Relaxed structures: CoAl2

Films of CoAl2 with (11-20) faces were cut to different thicknesses. Each has the bulk's composition, and bare surfaces. The in-plane lattice was held at the bulk's, and all atoms relaxed.

The (11-20) surface of CoAl2 (P-3m1), 4.1 Å film, spin-polarized, relaxed in PBEsol (GPAW):
9
Lattice="6.0809 0 0 0 4.7815 0 0 0 15.7596" pbc="T T F"
Al 1.22 0.698 6.417
Al 4.861 4.083 6.417
Co 3.04 2.391 6.781
Co 3.04 0 7.88
Al 5.015 1.562 7.88
Al 1.066 3.22 7.88
Co 3.04 2.391 8.979
Al 1.22 0.698 9.342
Al 4.861 4.083 9.342
